Relaxed structures from a DFT study of interstitial H in HfZrO4 (Cmmm)

They can include metastable forms and reference structures, such as a clean host or a free molecule. Learned potentials proposed many of the starting structures, and made any amorphous part.

A periodic cell (HHf12O48Zr12, charge -3), relaxed in HSE06:
73
Lattice="6.855 -6.8707 0 -6.855 -6.8707 0 0 0 -9.7154" pbc="T T T"
O -1.387 -10.336 -9.697
O 4.844 -6.85 -9.683
O 1.5 -10.877 -9.627
O 2.041 -6.804 -9.647
Zr 0.085 -10.223 -8.228
O 3.376 -8.986 -8.163
Zr 3.46 -6.864 -8.166
O -0.048 -12.388 -8.076
O -3.411 -8.962 -8.11
Zr -3.367 -6.856 -8.114
O -0.016 -5.525 -8.145
O -3.265 -4.771 -8.07
O 3.415 -4.749 -8.113
Zr 0.011 -3.446 -8.126
O 0.047 -1.307 -8.127
O -0.166 -8.158 -7.949
Hf -0.015 -13.699 -6.515
Hf -3.36 -10.3 -6.507
O -1.32 -10.316 -6.496
O 1.377 -10.264 -6.5
Hf 3.434 -10.28 -6.506
O 2.089 -6.854 -6.501
O 4.769 -6.881 -6.491
O -4.759 -6.838 -6.531
O -2.109 -6.832 -6.457
Hf 0.024 -6.773 -6.5
O -1.307 -3.353 -6.497
O 1.36 -3.424 -6.507
O 0.049 -12.38 -4.885
Zr 0.006 -10.239 -4.87
O -3.431 -8.96 -4.881
O 3.476 -8.965 -4.883
O -0.017 -8.142 -4.89
Zr 3.421 -6.861 -4.855
Zr -3.465 -6.85 -4.889
O -0.033 -5.443 -4.897
O 3.428 -4.75 -4.885
O -3.422 -4.742 -4.894
Zr 0.047 -3.349 -4.884
O 0.054 -1.287 -4.872
Hf -3.357 -10.307 -3.259
O -1.329 -10.321 -3.3
O 1.396 -10.263 -3.312
Hf 3.434 -10.288 -3.27
O 2.039 -6.87 -3.334
O 4.805 -6.865 -3.325
O -2.123 -6.793 -3.317
Hf -0.008 -6.759 -3.284
O -1.302 -3.385 -3.263
O 1.359 -3.421 -3.255
Hf -0.012 -13.673 -3.234
O -4.752 -6.854 -3.239
O -0.25 -8.147 -1.846
O 0.005 -12.374 -1.655
O -3.406 -8.966 -1.651
Zr -3.38 -6.871 -1.65
O -3.32 -4.776 -1.686
O 3.408 -8.984 -1.622
Zr 3.423 -6.867 -1.625
O 0.012 -5.529 -1.612
O 3.413 -4.747 -1.643
Zr 0.017 -3.427 -1.634
O 0.034 -1.301 -1.629
Zr 0.104 -10.198 -1.526
H 0.715 -8.919 -0.066
Hf 0.047 -7.09 -0.056
Hf 0.041 -13.657 -0.013
Hf -3.413 -10.307 -0.02
O -4.705 -6.865 -0.022
O -2.073 -6.897 -0.022
Hf -3.429 -3.489 -0.035
O -1.31 -3.42 -0.026
O 1.348 -3.398 -0.021

A periodic cell (HHf12O48Zr12, charge +1), relaxed in DD-RSH-CAM:
73
Lattice="6.855 -6.8707 0 -6.855 -6.8707 0 0 0 -9.7154" pbc="T T T"
O -1.301 -10.276 -9.695
O 1.344 -10.32 -9.703
O 4.757 -6.898 -9.699
O -4.787 -6.846 -9.702
O -0.257 -12.368 -8.097
H -1.212 -12.236 -8.099
Zr 0.065 -10.123 -8.096
O -3.438 -8.985 -8.096
O 3.405 -8.996 -8.096
O 0.018 -8.138 -8.096
Zr -3.433 -6.879 -8.097
Zr 3.369 -6.92 -8.096
O 0.003 -5.526 -8.096
O -3.411 -4.773 -8.097
O 3.551 -4.791 -8.096
Zr 0.03 -3.442 -8.097
O 0.036 -1.319 -8.096
Hf -3.399 -10.309 -6.475
O -1.301 -10.275 -6.498
O 1.345 -10.322 -6.491
O -2.107 -6.866 -6.477
O 2.086 -6.856 -6.471
O 4.757 -6.898 -6.494
O -4.787 -6.846 -6.492
Hf -0.017 -6.823 -6.455
Hf -3.399 -3.456 -6.471
O 1.348 -3.451 -6.474
O -1.305 -3.427 -6.478
Hf -0.008 -0.106 -6.412
O -0.011 -12.432 -4.876
Zr 0.006 -10.315 -4.865
O -3.419 -8.979 -4.864
O 3.434 -8.983 -4.864
O 0.004 -8.202 -4.875
Zr -3.429 -6.871 -4.852
Zr 3.43 -6.874 -4.857
O -3.417 -4.769 -4.855
O 3.455 -4.766 -4.861
O -0.006 -5.549 -4.839
Zr 0.014 -3.468 -4.844
O -0.002 -1.342 -4.837
Hf -0.005 -13.707 -3.239
Hf -3.414 -10.309 -3.24
O -1.311 -10.313 -3.239
O 1.332 -10.317 -3.239
O -4.765 -6.867 -3.239
O -2.104 -6.888 -3.239
Hf 0.003 -6.919 -3.24
O 2.099 -6.884 -3.239
O 4.759 -6.871 -3.239
Hf -3.419 -3.43 -3.239
O -1.318 -3.442 -3.239
O 1.345 -3.445 -3.238
O -0.011 -12.432 -1.602
Zr 0.006 -10.315 -1.613
O -3.419 -8.98 -1.614
O 3.434 -8.983 -1.614
O 0.003 -8.201 -1.603
Zr -3.428 -6.871 -1.626
Zr 3.431 -6.873 -1.622
O -0.006 -5.55 -1.639
O -3.417 -4.768 -1.622
O 3.455 -4.765 -1.617
Zr 0.013 -3.469 -1.633
O -0.002 -1.342 -1.641
Hf -0.007 -0.107 -0.066
Hf -3.399 -10.309 -0.002
O -2.107 -6.867 -0.001
O 2.086 -6.857 -0.007
Hf -0.016 -6.823 -0.022
Hf -3.399 -3.456 -0.007
O 1.349 -3.45 -0.004
O -1.305 -3.427 0

A periodic cell (HHf12O48Zr12, net moment 1 μB), relaxed in DD-RSH-CAM:
73
Lattice="6.855 -6.8707 0 -6.855 -6.8707 0 0 0 -9.7154" pbc="T T T"
O 0.009 -12.424 -8.105
Zr 0.003 -10.328 -8.094
O -3.435 -8.967 -8.106
O 3.433 -8.974 -8.09
O 0.006 -8.205 -8.093
Zr -3.399 -6.852 -8.094
Zr 3.452 -6.868 -8.094
O -0.012 -5.549 -8.097
O 3.443 -4.756 -8.095
O -3.404 -4.746 -8.092
Zr -0.044 -3.458 -8.074
O -0.082 -1.341 -8.024
Hf -0.003 -13.728 -6.475
Hf -3.434 -10.296 -6.48
O -1.333 -10.305 -6.479
O 1.327 -10.311 -6.477
Hf 3.419 -10.297 -6.47
O -4.751 -6.863 -6.487
O -2.092 -6.864 -6.467
Hf 0.009 -6.873 -6.474
O 2.1 -6.868 -6.486
O 4.752 -6.841 -6.461
O -1.334 -3.461 -6.458
O 1.324 -3.438 -6.489
O 0.001 -12.4 -4.857
Zr -0.008 -10.301 -4.858
O -3.437 -8.971 -4.857
O 3.425 -8.968 -4.857
O 0.006 -8.2 -4.857
Zr -3.437 -6.861 -4.858
Zr 3.416 -6.853 -4.858
O 0.025 -5.545 -4.857
O -3.447 -4.757 -4.857
O 3.409 -4.745 -4.857
Zr 0.019 -3.427 -4.857
O 0.012 -1.326 -4.858
O 4.752 -6.841 -3.253
O -1.334 -3.46 -3.256
Hf -0.003 -13.728 -3.24
Hf -3.434 -10.296 -3.235
O -1.333 -10.304 -3.236
O 1.327 -10.311 -3.238
Hf 3.42 -10.297 -3.244
O -4.751 -6.863 -3.227
O -2.092 -6.864 -3.247
Hf 0.009 -6.873 -3.24
O 2.1 -6.868 -3.228
O 1.325 -3.438 -3.226
O -0.082 -1.341 -1.691
O 0.009 -12.425 -1.61
Zr 0.003 -10.328 -1.62
O -3.435 -8.967 -1.608
O 3.433 -8.974 -1.624
O 0.007 -8.205 -1.621
Zr -3.399 -6.851 -1.62
Zr 3.451 -6.867 -1.62
O -0.012 -5.549 -1.617
O 3.443 -4.756 -1.619
O -3.404 -4.746 -1.623
Zr -0.043 -3.458 -1.641
Hf -3.401 -10.313 0.001
O -1.323 -10.304 0.001
O 1.333 -10.299 0.001
Hf 3.418 -10.297 0.001
O -2.079 -6.877 0
Hf 0.022 -6.896 0.001
O 2.113 -6.864 0.001
O 4.767 -6.883 0
O -4.721 -6.762 0.001
O 1.333 -3.483 0.001
O -1.332 -3.424 0
H 1.225 -1.796 0
Hf 0.032 -0.068 0.001

A periodic cell (HHf12O48Zr12, charge -1), relaxed in DD-RSH-CAM:
73
Lattice="6.855 -6.8707 0 -6.855 -6.8707 0 0 0 -9.7154" pbc="T T T"
Hf 0.013 -0.193 -9.714
Zr 0.071 -3.333 -8.161
O 0.021 -12.411 -8.136
Zr 0.029 -10.306 -8.103
O -3.474 -9 -8.123
O 3.463 -8.99 -8.093
O 0.014 -8.171 -8.109
Zr -3.421 -6.883 -8.097
Zr 3.455 -6.886 -8.089
O -0.026 -5.516 -8.072
O -3.442 -4.777 -8.093
O 3.527 -4.786 -8.063
O -0.135 -1.281 -7.88
Hf -0.008 -13.628 -6.459
Hf -3.41 -10.308 -6.478
O -1.309 -10.267 -6.481
O 1.357 -10.289 -6.477
O -2.103 -6.889 -6.482
O 2.098 -6.869 -6.494
O -4.75 -6.847 -6.473
Hf 0 -6.821 -6.494
Hf -3.379 -3.444 -6.477
O -1.303 -3.441 -6.482
O 1.357 -3.414 -6.493
O 4.739 -6.817 -6.441
O -0.009 -12.317 -4.857
Zr 0.032 -10.22 -4.857
O -3.408 -8.975 -4.857
O 3.446 -8.979 -4.857
O 0.013 -8.157 -4.857
Zr -3.434 -6.875 -4.857
Zr 3.409 -6.864 -4.857
O 0.016 -5.512 -4.857
O -3.396 -4.768 -4.857
O 3.414 -4.749 -4.857
Zr 0.008 -3.371 -4.857
O 0.016 -1.271 -4.857
Hf -0.007 -13.628 -3.255
O 4.739 -6.818 -3.273
Hf -3.41 -10.307 -3.236
O -1.309 -10.266 -3.234
O 1.357 -10.289 -3.237
O -2.104 -6.889 -3.233
O 2.098 -6.87 -3.22
O -4.75 -6.847 -3.241
Hf 0 -6.821 -3.221
Hf -3.378 -3.444 -3.237
O -1.303 -3.441 -3.232
O 1.357 -3.414 -3.221
O -0.135 -1.281 -1.833
O 3.528 -4.786 -1.651
O 0.02 -12.411 -1.579
Zr 0.028 -10.306 -1.612
O -3.475 -9 -1.591
O 3.463 -8.99 -1.622
O 0.014 -8.171 -1.606
Zr -3.42 -6.883 -1.617
Zr 3.455 -6.886 -1.625
O -0.026 -5.516 -1.642
O -3.442 -4.777 -1.622
Zr 0.071 -3.333 -1.553
O -1.299 -10.295 0.001
O 1.354 -10.277 0
O -4.76 -6.916 0.001
O -2.1 -6.86 0
O 2.127 -6.857 0.001
O 4.773 -6.931 0.001
Hf 0.027 -6.799 0
O 1.447 -3.859 0
Hf -3.404 -3.458 0.001
O -1.347 -3.526 0
Hf 3.46 -3.511 0.001
H 0.436 -2.072 0

A periodic cell (HHf12O48Zr12, charge -2, net moment 1 μB), relaxed in DD-RSH-CAM:
73
Lattice="6.855 -6.8707 0 -6.855 -6.8707 0 0 0 -9.7154" pbc="T T T"
O -4.742 -6.865 -9.711
Hf 3.422 -3.493 -9.711
Hf -3.42 -3.441 -9.714
H 0.669 -2.047 -9.696
Hf 0.036 -0.203 -9.709
Zr 0.083 -3.335 -8.217
O 0.023 -12.412 -8.126
Zr 0.01 -10.309 -8.101
O -3.443 -8.979 -8.116
O 3.441 -8.977 -8.088
O 0.009 -8.174 -8.108
Zr -3.407 -6.874 -8.1
Zr 3.469 -6.878 -8.09
O -0.034 -5.533 -8.08
O -3.444 -4.769 -8.093
O 3.537 -4.782 -8.058
O -0.197 -1.27 -7.908
Hf -0.012 -13.646 -6.462
O -1.309 -10.268 -6.475
O 1.349 -10.293 -6.481
O -4.754 -6.858 -6.483
O -2.104 -6.873 -6.472
O 2.097 -6.858 -6.498
Hf 0 -6.821 -6.497
Hf -3.364 -3.44 -6.477
Hf 3.421 -3.433 -6.476
O 4.734 -6.815 -6.433
O -1.332 -3.441 -6.432
O 1.384 -3.413 -6.438
O -0.012 -12.33 -4.853
Zr 0.033 -10.232 -4.857
O -3.394 -8.963 -4.855
O 3.419 -8.969 -4.856
O 0.017 -8.164 -4.863
Zr -3.445 -6.874 -4.858
Zr 3.397 -6.861 -4.855
O 0.018 -5.529 -4.856
O -3.427 -4.77 -4.855
O 3.429 -4.75 -4.852
Zr 0.008 -3.377 -4.863
O 0.017 -1.268 -4.856
O 4.738 -6.828 -3.277
O -1.325 -3.443 -3.255
Hf -0.011 -13.65 -3.248
O -1.31 -10.26 -3.239
O 1.348 -10.292 -3.234
O -4.754 -6.857 -3.233
O -2.107 -6.882 -3.241
O 2.095 -6.855 -3.215
Hf -0.003 -6.831 -3.224
Hf -3.366 -3.437 -3.236
O 1.371 -3.414 -3.243
Hf 3.422 -3.432 -3.234
O -0.158 -1.284 -1.799
O 3.56 -4.782 -1.661
O 0.022 -12.416 -1.586
Zr 0.011 -10.313 -1.613
O -3.469 -8.983 -1.59
O 3.436 -8.976 -1.629
O 0.012 -8.178 -1.607
Zr -3.411 -6.87 -1.616
Zr 3.466 -6.874 -1.622
O -0.056 -5.54 -1.647
O -3.455 -4.772 -1.625
Zr 0.074 -3.353 -1.498
O 1.496 -3.987 -0.062
O -1.309 -10.308 0
O 1.333 -10.278 0.001
O -2.091 -6.858 -0.001
O 2.134 -6.868 0
O 4.774 -6.923 -0.001
Hf 0.042 -6.799 -0.002
O -1.407 -3.492 -0.041

A periodic cell (HHf12O48Zr12, charge -3), relaxed in DD-RSH-CAM:
73
Lattice="6.855 -6.8707 0 -6.855 -6.8707 0 0 0 -9.7154" pbc="T T T"
O 1.339 -3.448 -9.707
O -2.052 -6.834 -9.611
O 2.119 -6.764 -9.571
Zr 0.043 -10.162 -8.239
O 0.014 -12.408 -8.1
O -3.402 -8.999 -8.124
O 3.433 -8.995 -8.133
Zr -3.429 -6.89 -8.12
Zr 3.499 -6.886 -8.093
O 0.021 -5.517 -8.061
O -3.381 -4.78 -8.054
O 3.443 -4.771 -8.052
Zr 0.012 -3.472 -8.097
O 0.017 -1.314 -8.107
O 0.001 -8.164 -7.931
Hf 0.023 -13.709 -6.512
Hf -3.376 -10.283 -6.479
O -1.322 -10.274 -6.476
O 1.357 -10.257 -6.492
Hf 3.408 -10.281 -6.482
O -4.763 -6.88 -6.508
O -2.107 -6.864 -6.46
O 2.139 -6.878 -6.458
O 4.802 -6.873 -6.468
Hf 0.014 -6.763 -6.468
O -1.32 -3.411 -6.469
O 1.35 -3.41 -6.469
O 0.051 -12.394 -4.852
Zr 0.005 -10.27 -4.88
Zr -3.487 -6.869 -4.865
O 3.468 -4.764 -4.886
O -3.513 -4.743 -4.889
Zr 0.015 -3.379 -4.852
O 0.017 -1.298 -4.852
O -3.435 -8.978 -4.84
O 3.484 -8.984 -4.843
O 0.01 -8.173 -4.84
Zr 3.492 -6.883 -4.841
O 0.009 -5.488 -4.823
O -2.115 -6.638 -3.41
O -1.344 -10.311 -3.289
O 2.116 -6.791 -3.348
Hf 0.023 -13.686 -3.184
O 1.355 -10.181 -3.229
O -4.709 -6.908 -3.191
Hf -0.001 -6.852 -3.229
O 4.75 -6.883 -3.194
Hf -3.43 -3.498 -3.235
Hf 3.466 -3.502 -3.241
O -1.316 -3.429 -3.238
O 1.341 -3.428 -3.246
O -0.92 -8.062 -1.807
Zr -3.133 -7.002 -1.651
O 0.019 -12.391 -1.628
O -3.454 -9.043 -1.616
O 3.477 -9.036 -1.603
Zr 3.242 -6.977 -1.597
O 0.067 -5.556 -1.621
O -3.32 -4.822 -1.644
O 3.36 -4.82 -1.636
Zr 0.026 -3.466 -1.615
O 0.021 -1.33 -1.613
Zr 0.008 -9.984 -1.548
H 1.223 -8.044 -1.506
Hf 0.051 -7.168 -0.083
Hf 0.044 -13.667 -0.035
O -1.387 -10.467 -0.023
O 1.438 -10.543 -0.02
O -4.683 -6.881 -0.048
O 4.747 -6.878 -0.031
Hf -3.394 -3.554 -0.008
O -1.296 -3.463 -0.001
Hf 3.431 -3.535 -0.003

A periodic cell (HHf12O48Zr12, net moment 1 μB), relaxed in DD-RSH-CAM:
73
Lattice="6.855 -6.8707 0 -6.855 -6.8707 0 0 0 -9.7154" pbc="T T T"
O -1.306 -10.282 -9.7
O 1.337 -10.317 -9.701
O -4.769 -6.84 -9.701
O -0.245 -12.383 -8.098
H -1.204 -12.322 -8.097
Zr 0.051 -10.132 -8.097
O -3.435 -8.977 -8.097
O 3.415 -9.007 -8.097
O -0.008 -8.149 -8.098
Zr -3.42 -6.873 -8.096
Zr 3.381 -6.897 -8.099
O -0.017 -5.524 -8.098
O -3.404 -4.77 -8.099
O 3.51 -4.757 -8.098
Zr 0.022 -3.444 -8.098
O 0.047 -1.329 -8.097
Hf -3.408 -10.305 -6.475
O -1.307 -10.282 -6.496
O 1.339 -10.318 -6.496
O -2.108 -6.869 -6.474
O -4.771 -6.839 -6.495
Hf 0.005 -6.827 -6.453
O 1.341 -3.455 -6.476
Hf -3.403 -3.446 -6.477
O -1.309 -3.423 -6.476
O 4.824 -6.879 -6.414
O 2.032 -6.84 -6.374
Hf 0.001 -0.121 -6.403
O 0.023 -12.427 -4.872
Zr 0.005 -10.321 -4.863
O -3.426 -8.974 -4.862
O 3.433 -8.991 -4.867
O -0.016 -8.215 -4.87
Zr 3.44 -6.871 -4.887
O -3.416 -4.764 -4.856
O 3.455 -4.75 -4.861
Zr -3.424 -6.867 -4.848
O -0.036 -5.544 -4.833
Zr 0.011 -3.475 -4.845
O 0.034 -1.357 -4.826
Hf -0.016 -13.706 -3.243
Hf -3.415 -10.309 -3.243
O -1.314 -10.324 -3.24
O 1.333 -10.305 -3.241
Hf 3.433 -10.294 -3.241
O -4.757 -6.863 -3.241
O -2.101 -6.886 -3.241
Hf 0.03 -6.923 -3.242
O 2.093 -6.88 -3.24
O 4.78 -6.871 -3.241
O 1.343 -3.468 -3.24
O -1.321 -3.43 -3.24
O 0.035 -1.355 -1.655
O 0.022 -12.429 -1.609
Zr 0.005 -10.32 -1.619
O -3.426 -8.976 -1.619
O 3.434 -8.991 -1.615
O -0.019 -8.214 -1.613
Zr -3.424 -6.867 -1.635
Zr 3.441 -6.869 -1.594
O -0.035 -5.545 -1.648
O -3.416 -4.763 -1.624
O 3.455 -4.748 -1.619
Zr 0.011 -3.474 -1.636
O 4.825 -6.884 -0.066
O 2.031 -6.848 -0.108
Hf 0.002 -0.121 -0.076
Hf -3.408 -10.304 -0.003
O -2.11 -6.871 -0.007
Hf 0.004 -6.827 -0.026
O 1.341 -3.454 -0.006
Hf -3.403 -3.444 -0.003
O -1.308 -3.423 -0.005

A periodic cell (HHf12O48Zr12, charge -3), relaxed in DD-RSH-CAM:
73
Lattice="6.855 -6.8707 0 -6.855 -6.8707 0 0 0 -9.7154" pbc="T T T"
O -1.386 -10.344 -9.67
O 4.831 -6.853 -9.658
O 1.505 -10.826 -9.614
O 2.048 -6.835 -9.636
Zr 0.083 -10.224 -8.226
O 3.398 -8.99 -8.154
Zr 3.452 -6.863 -8.155
O -0.029 -12.396 -8.079
O -3.417 -8.963 -8.11
Zr -3.379 -6.86 -8.116
O -0.01 -5.527 -8.146
O -3.27 -4.774 -8.07
O 3.407 -4.748 -8.112
Zr 0.017 -3.446 -8.128
O 0.046 -1.309 -8.119
O -0.15 -8.156 -7.945
Hf -0.012 -13.696 -6.512
Hf -3.359 -10.299 -6.506
O -1.313 -10.314 -6.498
O 1.375 -10.266 -6.503
Hf 3.436 -10.286 -6.505
O 4.768 -6.875 -6.496
O -4.751 -6.842 -6.526
O -2.114 -6.832 -6.462
Hf 0.019 -6.777 -6.502
O 2.095 -6.849 -6.5
O -1.3 -3.363 -6.5
O 1.354 -3.424 -6.503
O 0.049 -12.379 -4.888
Zr 0.01 -10.237 -4.871
O -3.435 -8.961 -4.884
O 3.474 -8.969 -4.883
O -0.013 -8.134 -4.891
Zr -3.457 -6.851 -4.886
Zr 3.424 -6.861 -4.856
O -0.037 -5.445 -4.9
O -3.415 -4.742 -4.892
O 3.429 -4.744 -4.887
Zr 0.04 -3.351 -4.88
O 0.052 -1.289 -4.876
O 2.043 -6.854 -3.35
Hf -3.358 -10.305 -3.26
O -1.33 -10.312 -3.318
O 1.398 -10.267 -3.322
Hf 3.432 -10.293 -3.267
O 4.808 -6.856 -3.344
O -2.128 -6.797 -3.311
Hf -0.006 -6.763 -3.283
O -1.298 -3.389 -3.26
O 1.353 -3.42 -3.257
Hf -0.011 -13.674 -3.242
O -4.749 -6.853 -3.242
O -0.235 -8.137 -1.851
O 0.007 -12.385 -1.65
O -3.406 -8.968 -1.651
O -3.327 -4.776 -1.681
O 3.423 -8.991 -1.622
Zr -3.391 -6.869 -1.649
Zr 3.425 -6.871 -1.634
O 0.015 -5.526 -1.616
O 3.417 -4.742 -1.643
Zr 0.019 -3.431 -1.634
O 0.027 -1.297 -1.633
Zr 0.095 -10.188 -1.534
H 0.661 -8.916 -0.081
Hf 0.043 -7.082 -0.052
Hf 0.029 -13.667 -0.011
Hf -3.407 -10.306 -0.021
O -4.71 -6.862 -0.023
O -2.081 -6.906 -0.023
Hf -3.42 -3.493 -0.029
O -1.3 -3.422 -0.024
O 1.346 -3.4 -0.023

A periodic cell (HHf12O48Zr12, charge -2, atomic moments summing to 0.8 μB), relaxed in r2SCAN:
73
Lattice="6.855 -6.8707 0 -6.855 -6.8707 0 0 0 -9.7154" pbc="T T T"
Hf 0.04 -13.661 -9.714
O 1.505 -10.887 -9.679
O -1.407 -10.371 -9.703
O 4.782 -6.861 -9.714
Zr 0.087 -10.221 -8.208
O -0.065 -12.405 -8.067
O -3.413 -8.982 -8.089
O 3.376 -8.991 -8.129
Zr -3.386 -6.875 -8.094
Zr 3.444 -6.873 -8.1
O 0.024 -5.551 -8.141
O -3.286 -4.778 -8.052
O 3.4 -4.768 -8.093
Zr 0.014 -3.44 -8.104
O 0.014 -1.298 -8.111
O -0.171 -8.154 -7.905
Hf -0.006 -13.694 -6.493
Hf -3.366 -10.309 -6.482
O -1.338 -10.319 -6.467
O 1.391 -10.289 -6.461
O -4.78 -6.855 -6.506
O 2.079 -6.857 -6.485
O 4.762 -6.89 -6.471
Hf -0.015 -6.768 -6.469
Hf -3.427 -3.434 -6.479
O -1.323 -3.379 -6.476
O 1.368 -3.421 -6.482
O -2.104 -6.82 -6.432
O 0.017 -12.395 -4.859
Zr 0 -10.24 -4.853
O -3.433 -8.976 -4.859
O 3.463 -8.971 -4.859
O 0.014 -8.128 -4.859
Zr -3.469 -6.863 -4.86
Zr 3.404 -6.876 -4.857
O -0.016 -5.457 -4.861
O 3.429 -4.765 -4.86
O -3.423 -4.747 -4.861
Zr 0.038 -3.352 -4.858
O 0.018 -1.279 -4.854
O -1.341 -10.318 -3.256
O 1.397 -10.282 -3.267
O -2.106 -6.809 -3.288
Hf -0.015 -6.764 -3.252
Hf -0.004 -13.688 -3.219
Hf -3.367 -10.314 -3.237
O -4.778 -6.858 -3.211
O 2.079 -6.86 -3.229
O 4.764 -6.88 -3.247
Hf -3.425 -3.435 -3.241
O -1.322 -3.386 -3.241
O 1.367 -3.422 -3.232
O -0.199 -8.149 -1.818
O -3.303 -4.778 -1.662
O -0.046 -12.396 -1.642
O -3.409 -8.984 -1.629
O 3.389 -8.99 -1.594
Zr -3.382 -6.879 -1.625
Zr 3.449 -6.876 -1.615
O 0.023 -5.549 -1.577
O 3.409 -4.767 -1.623
Zr 0.011 -3.438 -1.612
O 0.008 -1.294 -1.605
Zr 0.099 -10.209 -1.504
Hf -3.416 -10.313 -0.002
H 0.667 -8.923 -0.013
Hf 0.036 -7.09 -0.005
O -4.738 -6.868 -0.002
O -2.06 -6.93 0
O 2.092 -6.868 -0.004
Hf -3.427 -3.498 -0.003
O -1.325 -3.433 0.001
O 1.354 -3.399 -0.002
